Relaxed structures: Au2In3Sb

One point defect at a time was put into strained Au2In3Sb: Sb-on-Au antisite (next to 5 In and 3 Sb); Au vacancy (next to 7 In and 1 Sb). The perfect cell has 24 atoms. Its lattice was held, and the atoms relaxed.

Au2In3Sb (R3m), under +2% of biaxial strain in the (0001) plane (on the ordered crystal's own axes), relaxed in PBEsol (VASP):
{"group": "R3m", "cell": {"a": 4.727, "c": 22.585}, "sites": [["Au", "3a", 0, 0, 0.5002], ["Au", "3a", 0, 0, 0.9992], ["In", "3a", 0, 0, 0.1289], ["In", "3a", 0, 0, 0.6232], ["In", "3a", 0, 0, 0.8738], ["Sb", "3a", 0, 0, 0.3747]]}

A neutral Sb-on-Au antisite (next to 5 In and 3 Sb) in Au2In3Sb (R3m), under +2% of biaxial strain in the (0001) plane (on the ordered crystal's own axes), 24-atom cell, relaxed in PBEsol (VASP):
{"group": "R3m", "cell": {"a": 9.454, "c": 22.585}, "sites": [["Au", "3a", 0, 0, 0.5014], ["Au", "9b", 0.0001, 0.5001, 0.4999], ["Au", "9b", 0.1674, 0.3347, 0.3324], ["In", "3a", 0, 0, 0.134], ["In", "3a", 0, 0, 0.6232], ["In", "3a", 0, 0, 0.8657], ["In", "9b", 0.0038, 0.5019, 0.1295], ["In", "9b", 0.1677, 0.3354, 0.2064], ["In", "9b", 0.1751, 0.3502, 0.9555], ["Sb", "3a", 0, 0, 0], ["Sb", "3a", 0, 0, 0.3758], ["Sb", "9b", 0.0197, 0.5098, 0.3762]]}

A neutral Au vacancy (next to 7 In and 1 Sb) in Au2In3Sb (R3m), under +2% of biaxial strain in the (0001) plane (on the ordered crystal's own axes), 24-atom cell, relaxed in PBEsol (VASP):
{"group": "R3m", "cell": {"a": 9.454, "c": 22.585}, "sites": [["Au", "3a", 0, 0, 0.5004], ["Au", "9b", 0.0025, 0.5013, 0.9995], ["Au", "9b", 0.1676, 0.3351, 0.8326], ["In", "3a", 0, 0, 0.1115], ["In", "3a", 0, 0, 0.3731], ["In", "3a", 0, 0, 0.6294], ["In", "9b", 0.0233, 0.5116, 0.6314], ["In", "9b", 0.1685, 0.337, 0.4569], ["In", "9b", 0.1703, 0.3405, 0.7059], ["Sb", "3a", 0, 0, 0.8821], ["Sb", "9b", 0.0048, 0.5024, 0.8748]]}
